Relaxed structures: HfNbN2

In HfNbN2, every Nb atom was replaced by Zr or Ta. Each began in the structure of HfNbN2, and the atoms and the lattice relaxed within its symmetry.

HfZrN2 (C2), relaxed in r2SCAN (VASP):
{"group": "C2", "cell": {"a": 11.141, "b": 6.439, "c": 5.573, "beta": 109.47}, "sites": [["Hf", "2a", 0, 0.3726, 0], ["Hf", "2b", 0, 0.6264, 0.5], ["Hf", "4c", 0.2487, 0.8752, 0.4954], ["N", "4c", 0.1224, 0.3807, 0.7457], ["N", "4c", 0.1246, 0.6191, 0.2576], ["N", "4c", 0.1257, 0.869, 0.7414], ["N", "4c", 0.1281, 0.1312, 0.2564], ["Zr", "2a", 0, 0.8777, 0], ["Zr", "2b", 0, 0.1233, 0.5], ["Zr", "4c", 0.2484, 0.1248, 0.9963]]}

HfZrN2 (C2), relaxed in PBEsol (VASP):
{"group": "C2", "cell": {"a": 11.078, "b": 6.397, "c": 5.539, "beta": 109.47}, "sites": [["Hf", "2a", 0, 0.3738, 0], ["Hf", "2b", 0, 0.6259, 0.5], ["Hf", "4c", 0.2491, 0.8751, 0.4967], ["N", "4c", 0.123, 0.3793, 0.7467], ["N", "4c", 0.1248, 0.6205, 0.2565], ["N", "4c", 0.1255, 0.8705, 0.7431], ["N", "4c", 0.1272, 0.1297, 0.2542], ["Zr", "2a", 0, 0.8764, 0], ["Zr", "2b", 0, 0.1239, 0.5], ["Zr", "4c", 0.249, 0.1249, 0.9972]]}

HfTaN2 (C2), relaxed in r2SCAN (VASP):
{"group": "C2", "cell": {"a": 10.857, "b": 6.405, "c": 5.435, "beta": 109.75}, "sites": [["Hf", "2a", 0, 0.3699, 0], ["Hf", "2b", 0, 0.6302, 0.5], ["Hf", "4c", 0.2428, 0.88, 0.4787], ["N", "4c", 0.1233, 0.3824, 0.749], ["N", "4c", 0.1252, 0.6221, 0.2439], ["N", "4c", 0.1275, 0.1424, 0.2637], ["N", "4c", 0.1277, 0.856, 0.7533], ["Ta", "2a", 0, 0.8904, 0], ["Ta", "2b", 0, 0.1165, 0.5], ["Ta", "4c", 0.2318, 0.1137, 0.9813]]}

HfTaN2 (C2), relaxed in PBEsol (VASP):
{"group": "C2", "cell": {"a": 10.831, "b": 6.305, "c": 5.421, "beta": 109.51}, "sites": [["Hf", "2a", 0, 0.3706, 0], ["Hf", "2b", 0, 0.6286, 0.5], ["Hf", "4c", 0.2464, 0.8773, 0.4891], ["N", "4c", 0.1238, 0.3787, 0.7485], ["N", "4c", 0.1245, 0.6255, 0.2421], ["N", "4c", 0.1262, 0.8636, 0.754], ["N", "4c", 0.1262, 0.1334, 0.2594], ["Ta", "2a", 0, 0.8887, 0], ["Ta", "2b", 0, 0.1195, 0.5], ["Ta", "4c", 0.2381, 0.1178, 0.9886]]}

HfZrN2 (C2), held on the lattice of HfNbN2, relaxed in r2SCAN (VASP):
{"group": "C2", "cell": {"a": 10.887, "b": 6.408, "c": 5.446, "beta": 109.71}, "sites": [["Hf", "2a", 0, 0.3728, 0], ["Hf", "2b", 0, 0.6265, 0.5], ["Hf", "4c", 0.2484, 0.8752, 0.4945], ["N", "4c", 0.1226, 0.3807, 0.7463], ["N", "4c", 0.1245, 0.619, 0.2565], ["N", "4c", 0.1259, 0.8689, 0.7428], ["N", "4c", 0.1278, 0.1314, 0.2554], ["Zr", "2a", 0, 0.8775, 0], ["Zr", "2b", 0, 0.1231, 0.5], ["Zr", "4c", 0.2482, 0.1248, 0.9954]]}

HfZrN2 (C2), held on the lattice of HfNbN2, relaxed in PBEsol (VASP):
{"group": "C2", "cell": {"a": 10.845, "b": 6.323, "c": 5.418, "beta": 109.55}, "sites": [["Hf", "2a", 0, 0.3739, 0], ["Hf", "2b", 0, 0.6259, 0.5], ["Hf", "4c", 0.249, 0.8751, 0.4963], ["N", "4c", 0.1231, 0.3792, 0.7471], ["N", "4c", 0.1247, 0.6206, 0.2557], ["N", "4c", 0.1255, 0.8706, 0.744], ["N", "4c", 0.127, 0.1296, 0.2536], ["Zr", "2a", 0, 0.8763, 0], ["Zr", "2b", 0, 0.1239, 0.5], ["Zr", "4c", 0.2489, 0.1249, 0.9968]]}
